HfTaAl (Ima2)

This crystal was built from HfTaGa (Ima2) by replacing Ga by Al.

How was it computed?
Structure relaxed by r2SCAN in a DFT program. Relaxed separately: the hybrid HSE06.

Computing times, on virtual CPUs of a shared AMD EPYC server
Method | k-points | One run
r2SCAN | 8×8×8 | 63 s on 1 CPU
r2SCAN+D3(BJ)-ATM+SOC | 8×8×8 | 2 min on 2 CPUs
HSE06 | 7×7×7 | 87 s on 6 CPUs
One run is the wall time to compute the 6-atom cell from scratch, at fixed geometry with those k-points, plus any analysis of its bands, orbitals and charges, which differs between methods.

The plasma energy is the unscreened one, from the bands' slopes on the Fermi surface, which was sampled on a fine grid of its own, and not on the k-mesh. It is not the plasmon's energy, which is shifted by transitions between bands. Among metals that have been measured, Drude fits to optical data mostly come within 10% of such values for simple and noble metals. They are up to about 40% lower for transition metals and their compounds, and lower still for strongly correlated ones. The mean over directions is a root mean square. Spin-orbit coupling can matter with Hf and Ta: in tests on metals with 5d elements, it lowered the plasma energy by 5% typically and 17% at most. The resistivity is only the part that phonons cause in a perfect, ordered crystal, by the Boltzmann equation with harmonic phonons and no thermal expansion. In tests, half of 74 compounds measured 1.1 to 2 times r2SCAN's value, or 1.2 to 2.1 times PBEsol's, in part from their defects. A quarter measured more, carbides often several times as much, and a few about a third less than was computed. Spin-orbit coupling is left out, and can matter with Hf or Ta: in tests with Ta, W, Re, Ir and Pt, leaving it out put the resistivity 4 to 36% low. The mean over directions is the inverse of the mean conductivity, and is near a polycrystal's value. HSE06 tends to make a metal's bands too wide and its moments too large, so a GGA is often nearer to measurement.

Where are the atoms?
data_HfTaAl
_symmetry_space_group_name_H-M 'Ima2'
_symmetry_Int_Tables_number 46
_cell_length_a 5.178
_cell_length_b 6.553
_cell_length_c 6.534
_cell_angle_alpha 90
_cell_angle_beta 90
_cell_angle_gamma 90
loop_
_atom_site_label
_atom_site_fract_x
_atom_site_fract_y
_atom_site_fract_z
Al1 0 0 0.6482
Hf1 0.75 0.151 0.0022
Ta1 0.25 0.1564 0.3087

What does the calculation predict?
Property | Method and value
Formation energy (eV/atom) | r2SCAN gives −0.255, HSE06 gives −0.271
Volume per atom (Å³) | r2SCAN gives 18.47, HSE06 gives 18.55
Resistivity from phonons at 300 K (mean over directions), in μΩ cm | r2SCAN gives 59.6
Drude plasma energy (mean over directions), in eV | r2SCAN gives 2.93

It has no band gap in r2SCAN, and the states at the Fermi level are mainly Ta d and Hf d. It has none in HSE06 either.

What is known of its stability?
At 0 K, r2SCAN finds no imaginary vibration in a supercell of 48 atoms.